Relaxed structures: BeCd3Te4

Films of BeCd3Te4 with (100) faces were cut to different thicknesses. Each has the bulk's composition, and bare surfaces. The in-plane lattice was held at the bulk's, and all atoms relaxed.

The (100) surface of BeCd3Te4 (I-42m), 6.3 Å film, relaxed in HSE06:
16
Lattice="12.5769 0 0 0 6.3321 0 0 0 18.9478" pbc="T T F"
Te 1.636 2.129 6.241
Te 10.941 4.203 6.241
Be 0 3.166 7.592
Cd 2.448 0.301 7.963
Cd 10.129 6.032 7.963
Cd 6.288 3.166 8.494
Te 11.079 1.963 9.329
Te 1.498 4.369 9.329
Te 4.791 1.203 9.619
Te 7.786 5.129 9.619
Cd 0 0 10.454
Cd 8.736 2.866 10.985
Cd 3.841 3.467 10.985
Be 6.288 0 11.356
Te 7.924 1.037 12.707
Te 4.653 5.295 12.707

The (100) surface of BeCd3Te4 (I-42m), 6.3 Å film, relaxed in PBEsol:
16
Lattice="12.4615 0 0 0 6.2678 0 0 0 18.9478" pbc="T T F"
Te 1.684 2.139 6.305
Te 10.777 4.129 6.305
Be 0 3.134 7.617
Cd 2.423 0.332 8.072
Cd 10.039 5.936 8.072
Cd 6.231 3.134 8.445
Te 10.987 1.966 9.305
Te 1.474 4.302 9.305
Te 4.756 1.168 9.642
Te 7.705 5.1 9.642
Cd 0 0 10.503
Cd 8.653 2.802 10.876
Cd 3.808 3.465 10.876
Be 6.231 0 11.331
Te 7.915 0.995 12.643
Te 4.546 5.273 12.643

The (100) surface of BeCd3Te4 (I-42m), 6.3 Å film, relaxed in r2SCAN:
16
Lattice="12.5815 0 0 0 6.3355 0 0 0 18.9478" pbc="T T F"
Te 1.642 2.111 6.235
Te 10.939 4.224 6.235
Be 0 3.168 7.571
Cd 2.443 0.315 7.999
Cd 10.138 6.02 7.999
Cd 6.291 3.168 8.492
Te 11.079 1.974 9.32
Te 1.502 4.362 9.32
Te 4.788 1.194 9.628
Te 7.793 5.141 9.628
Cd 0 0 10.456
Cd 8.734 2.853 10.948
Cd 3.848 3.483 10.948
Be 6.291 0 11.377
Te 7.933 1.057 12.713
Te 4.649 5.279 12.713

The (100) surface of BeCd3Te4 (I-42m), 9.4 Å film, relaxed in HSE06:
24
Lattice="12.5769 0 0 0 6.3321 0 0 0 22.081" pbc="T T F"
Te 1.606 2.209 6.071
Te 10.971 4.123 6.071
Be 0 3.166 7.543
Cd 2.143 0.194 7.629
Cd 10.434 6.138 7.629
Cd 6.288 3.166 8.922
Te 11.216 1.799 9.288
Te 1.36 4.533 9.288
Te 4.674 1.18 9.571
Te 7.903 5.152 9.571
Cd 0 0 11.04
Be 6.288 0 11.04
Cd 3.139 3.166 11.04
Cd 9.438 3.166 11.04
Te 7.903 1.18 12.51
Te 4.674 5.152 12.51
Te 1.36 1.799 12.793
Te 11.216 4.533 12.793
Cd 6.288 3.166 13.159
Cd 10.434 0.194 14.452
Be 0 3.166 14.538
Cd 2.143 6.138 14.452
Te 10.971 2.209 16.01
Te 1.606 4.123 16.01

The (100) surface of BeCd3Te4 (I-42m), 9.4 Å film, relaxed in PBEsol:
24
Lattice="12.4615 0 0 0 6.2678 0 0 0 22.081" pbc="T T F"
Te 1.573 2.196 6.112
Te 10.889 4.072 6.112
Be 0 3.134 7.619
Cd 2.115 0.216 7.692
Cd 10.346 6.052 7.692
Cd 6.231 3.134 9.013
Te 11.109 1.792 9.317
Te 1.352 4.476 9.317
Te 4.605 1.145 9.569
Te 7.857 5.123 9.569
Cd 0 0 11.04
Be 6.231 0 11.04
Cd 3.139 3.134 11.04
Cd 9.322 3.134 11.04
Te 7.857 1.145 12.512
Te 4.605 5.123 12.512
Te 1.352 1.792 12.764
Te 11.109 4.476 12.764
Cd 6.231 3.134 13.068
Cd 10.346 0.216 14.389
Cd 2.115 6.052 14.389
Be 0 3.134 14.462
Te 10.889 2.196 15.969
Te 1.573 4.072 15.969

The (100) surface of BeCd3Te4 (I-42m), 9.4 Å film, relaxed in r2SCAN:
24
Lattice="12.5815 0 0 0 6.3355 0 0 0 22.081" pbc="T T F"
Te 1.613 2.198 6.052
Te 10.968 4.137 6.052
Be 0 3.168 7.512
Cd 2.134 0.213 7.654
Cd 10.448 6.122 7.654
Cd 6.291 3.168 8.95
Te 11.217 1.802 9.289
Te 1.364 4.534 9.289
Te 4.665 1.177 9.56
Te 7.916 5.158 9.56
Cd 0 0 11.04
Be 6.291 0 11.04
Cd 3.146 3.168 11.04
Cd 9.436 3.168 11.04
Te 7.916 1.177 12.521
Te 4.665 5.158 12.521
Te 1.364 1.802 12.792
Te 11.217 4.534 12.792
Cd 6.291 3.168 13.131
Cd 10.448 0.213 14.427
Cd 2.134 6.122 14.427
Be 0 3.168 14.569
Te 10.968 2.198 16.029
Te 1.613 4.137 16.029

The (100) surface of BeCd3Te4 (I-42m), 12.5 Å film, relaxed in HSE06:
32
Lattice="12.5769 0 0 0 6.3321 0 0 0 25.2141" pbc="T T F"
Te 1.62 2.218 6.074
Te 10.957 4.115 6.074
Be 0 3.166 7.528
Cd 2.181 0.21 7.641
Cd 10.396 6.122 7.641
Cd 6.288 3.166 9.023
Te 11.223 1.799 9.279
Te 1.354 4.534 9.279
Te 4.678 1.129 9.549
Te 7.899 5.203 9.549
Cd 0 0 11.006
Cd 3.135 3.111 10.979
Cd 9.442 3.221 10.979
Be 6.288 0 11.07
Te 7.729 1.464 12.425
Te 4.848 4.868 12.425
Te 1.441 1.702 12.789
Te 11.136 4.63 12.789
Be 0 3.166 14.144
Cd 9.424 0.055 14.235
Cd 6.288 3.166 14.208
Cd 3.153 6.277 14.235
Te 10.966 2.037 15.665
Te 1.61 4.295 15.665
Te 4.935 1.368 15.935
Te 7.642 4.965 15.935
Cd 0 0 16.191
Cd 8.469 2.956 17.574
Cd 4.107 3.377 17.574
Be 6.288 0 17.686
Te 7.909 0.949 19.14
Te 4.668 5.384 19.14

The (100) surface of BeCd3Te4 (I-42m), 12.5 Å film, relaxed in PBEsol:
32
Lattice="12.4615 0 0 0 6.2678 0 0 0 25.2141" pbc="T T F"
Te 1.585 2.199 6.131
Te 10.877 4.069 6.131
Be 0 3.134 7.619
Cd 2.156 0.228 7.72
Cd 10.306 6.04 7.72
Cd 6.231 3.134 9.171
Te 11.117 1.796 9.322
Te 1.344 4.472 9.322
Te 4.609 1.086 9.562
Te 7.852 5.181 9.562
Cd 0 0 11.017
Cd 3.118 3.058 10.996
Cd 9.344 3.21 10.996
Be 6.231 0 11.083
Te 7.659 1.462 12.426
Te 4.803 4.806 12.426
Te 1.428 1.672 12.788
Te 11.034 4.596 12.788
Be 0 3.134 14.131
Cd 9.349 0.076 14.218
Cd 6.231 3.134 14.197
Cd 3.113 6.191 14.218
Te 10.84 2.048 15.652
Te 1.621 4.22 15.652
Te 4.886 1.338 15.892
Te 7.575 4.93 15.892
Cd 0 0 16.043
Cd 8.387 2.906 17.494
Cd 4.075 3.362 17.494
Be 6.231 0 17.595
Te 7.815 0.935 19.083
Te 4.646 5.333 19.083

The (100) surface of BeCd3Te4 (I-42m), 12.5 Å film, relaxed in r2SCAN:
32
Lattice="12.5815 0 0 0 6.3355 0 0 0 25.2141" pbc="T T F"
Te 1.624 2.205 6.055
Te 10.957 4.131 6.055
Be 0 3.168 7.498
Cd 2.17 0.226 7.662
Cd 10.412 6.11 7.662
Cd 6.291 3.168 9.072
Te 11.225 1.803 9.28
Te 1.356 4.532 9.28
Te 4.667 1.123 9.534
Te 7.914 5.212 9.534
Cd 0 0 11.001
Cd 3.137 3.105 10.977
Cd 9.444 3.231 10.977
Be 6.291 0 11.066
Te 7.734 1.474 12.425
Te 4.848 4.862 12.425
Te 1.443 1.694 12.789
Te 11.138 4.641 12.789
Be 0 3.168 14.148
Cd 9.428 0.063 14.237
Cd 6.291 3.168 14.213
Cd 3.154 6.272 14.237
Te 10.958 2.045 15.68
Te 1.624 4.291 15.68
Te 4.934 1.364 15.934
Te 7.647 4.971 15.934
Cd 0 0 16.142
Cd 8.46 2.942 17.552
Cd 4.121 3.394 17.552
Be 6.291 0 17.716
Te 7.915 0.963 19.16
Te 4.666 5.373 19.16

The (100) surface of BeCd3Te4 (I-42m), 15.7 Å film, relaxed in HSE06:
40
Lattice="12.5769 0 0 0 6.3321 0 0 0 28.3473" pbc="T T F"
Te 1.635 2.239 6.06
Te 10.942 4.093 6.06
Be 0 3.166 7.513
Cd 2.172 0.221 7.62
Cd 10.405 6.111 7.62
Cd 6.288 3.166 9.008
Te 11.232 1.778 9.264
Te 1.345 4.554 9.264
Te 4.679 1.13 9.533
Te 7.898 5.202 9.533
Cd 3.133 3.127 10.942
Cd 9.444 3.205 10.942
Cd 0 0 11.034
Be 6.288 0 11.055
Te 7.724 1.459 12.417
Te 4.853 4.874 12.417
Te 1.449 1.758 12.763
Te 11.128 4.574 12.763
Cd 3.144 0 14.174
Cd 9.433 0 14.174
Be 0 3.166 14.174
Cd 6.288 3.166 14.174
Te 11.128 1.758 15.585
Te 1.449 4.574 15.585
Te 4.853 1.459 15.93
Te 7.724 4.874 15.93
Cd 0 0 17.313
Be 6.288 0 17.292
Cd 9.444 3.127 17.405
Cd 3.133 3.205 17.405
Te 7.898 1.13 18.814
Te 4.679 5.202 18.814
Te 1.345 1.778 19.084
Te 11.232 4.554 19.084
Cd 6.288 3.166 19.339
Cd 10.405 0.221 20.728
Cd 2.172 6.111 20.728
Be 0 3.166 20.835
Te 10.942 2.239 22.287
Te 1.635 4.093 22.287

The (100) surface of BeCd3Te4 (I-42m), 15.7 Å film, relaxed in PBEsol:
40
Lattice="12.4615 0 0 0 6.2678 0 0 0 28.3473" pbc="T T F"
Te 1.603 2.229 6.136
Te 10.858 4.039 6.136
Be 0 3.134 7.626
Cd 2.14 0.24 7.713
Cd 10.322 6.028 7.713
Cd 6.231 3.134 9.167
Te 11.13 1.769 9.328
Te 1.332 4.499 9.328
Te 4.611 1.087 9.557
Te 7.851 5.18 9.557
Cd 3.121 3.079 10.968
Cd 9.34 3.189 10.968
Cd 0 0 11.078
Be 6.231 0 11.081
Te 7.653 1.451 12.435
Te 4.808 4.817 12.435
Te 1.443 1.739 12.776
Te 11.019 4.529 12.776
Cd 3.12 0 14.174
Cd 9.341 0 14.174
Be 0 3.134 14.174
Cd 6.231 3.134 14.174
Te 11.019 1.739 15.571
Te 1.443 4.529 15.571
Te 4.808 1.451 15.913
Te 7.653 4.817 15.913
Cd 0 0 17.269
Be 6.231 0 17.266
Cd 9.34 3.079 17.38
Cd 3.121 3.189 17.38
Te 7.851 1.087 18.79
Te 4.611 5.18 18.79
Te 1.332 1.769 19.02
Te 11.13 4.499 19.02
Cd 6.231 3.134 19.181
Cd 10.322 0.24 20.634
Cd 2.14 6.028 20.634
Be 0 3.134 20.721
Te 10.858 2.229 22.211
Te 1.603 4.039 22.211

The (100) surface of BeCd3Te4 (I-42m), 15.7 Å film, relaxed in r2SCAN:
40
Lattice="12.5815 0 0 0 6.3355 0 0 0 28.3473" pbc="T T F"
Te 1.642 2.229 6.042
Te 10.939 4.106 6.042
Be 0 3.168 7.482
Cd 2.159 0.238 7.64
Cd 10.423 6.098 7.64
Cd 6.291 3.168 9.052
Te 11.236 1.78 9.266
Te 1.346 4.555 9.266
Te 4.669 1.124 9.517
Te 7.913 5.211 9.517
Cd 3.137 3.124 10.936
Cd 9.445 3.212 10.936
Cd 0 0 11.036
Be 6.291 0 11.05
Te 7.729 1.466 12.417
Te 4.852 4.87 12.417
Te 1.455 1.755 12.76
Te 11.126 4.58 12.76
Cd 3.149 0 14.174
Cd 9.433 0 14.174
Be 0 3.168 14.174
Cd 6.291 3.168 14.174
Te 11.126 1.755 15.588
Te 1.455 4.58 15.588
Te 4.852 1.466 15.93
Te 7.729 4.87 15.93
Cd 0 0 17.312
Be 6.291 0 17.297
Cd 9.445 3.124 17.412
Cd 3.137 3.212 17.412
Te 7.913 1.124 18.83
Te 4.669 5.211 18.83
Te 1.346 1.78 19.081
Te 11.236 4.555 19.081
Cd 6.291 3.168 19.296
Cd 10.423 0.238 20.707
Cd 2.159 6.098 20.707
Be 0 3.168 20.865
Te 10.939 2.229 22.305
Te 1.642 4.106 22.305
